Monoclinic Ba2PbMoO6 from first principles

Ba2PbMoO6 was modelled from Ba2CaWO6 (C2/m) by replacing Ca by Pb, then replacing W by Mo.

The geometry is from HSE06 (VASP, 520 eV cutoff) under symmetry constraints. Single-point runs followed with LAK (VASP). Values from r2SCAN (VASP) and the machine-learned potential SevenNet-0 follow a separate relaxation.

Computing times, on virtual CPUs of a shared Intel Xeon server
Method | k-points | One run
HSE06 (VASP) | 3×3×3 | 6.9 min on 16 CPUs
r2SCAN (VASP) | 5×5×5 | 4.3 min on 2 CPUs
LAK (VASP) | 5×5×5 | 9.2 min on 1 CPU
TASK (VASP) | 5×5×5 | 7.1 min on 1 CPU
DD-r2SCANH (VASP) | 3×3×3 | 4.5 min on 16 CPUs
SevenNet-0 | n/a | under 1 s on 1 CPU
One run is the wall time to compute the 10-atom cell from scratch, at fixed geometry with those k-points, plus any analysis of its bands, orbitals and charges, which differs between methods. One run of DD-r2SCANH (VASP) leaves out the run for its permittivity. Semilocal runs correct the energies, forces and stresses of HSE06 (VASP) for a coarse k-mesh, and a single run's time leaves them out.

Spin-orbit coupling is left out of the properties listed below, though the crystal holds Pb. The HSE06 k-mesh is coarse, which can put its gap about 0.05 eV off.

The crystal is monoclinic (C2/m). Its primitive cell in POSCAR format:
Ba2PbMoO6
1.0
5.2068 -3.0117 -0.0017
5.2068 3.0117 -0.0017
-3.4949 0 5.0911
O Pb Ba Mo
6 1 2 1
Direct
0.2872 0.2872 0.2037
0.7128 0.7128 0.7963
0.7726 0.3247 0.3365
0.2274 0.6753 0.6635
0.6753 0.2274 0.6635
0.3247 0.7726 0.3365
0 0 0
0.2464 0.2464 0.7363
0.7536 0.7536 0.2637
0.5 0.5 0.5

Ba has 5 O at 2.67 to 2.77 Å; Mo has 6 O at 1.91 to 1.92 Å; Pb has 6 O at 2.48 to 2.50 Å.

Property | Method and value
Band gap (eV) | HSE06 gives 2.29, r2SCAN gives 1.53, LAK gives 1.81
Formation energy (eV/atom) | HSE06 gives −2.260, r2SCAN gives −2.481
Volume per atom (Å³) | HSE06 gives 15.96, r2SCAN gives 16.07, SevenNet-0 gives 16.64
Bulk modulus (GPa) | SevenNet-0 gives 99

In HSE06 the gap is nearly direct.

At 0 K, SevenNet-0 finds it unstable, with imaginary vibration in a supercell of 80 atoms (down to 44i cm⁻¹).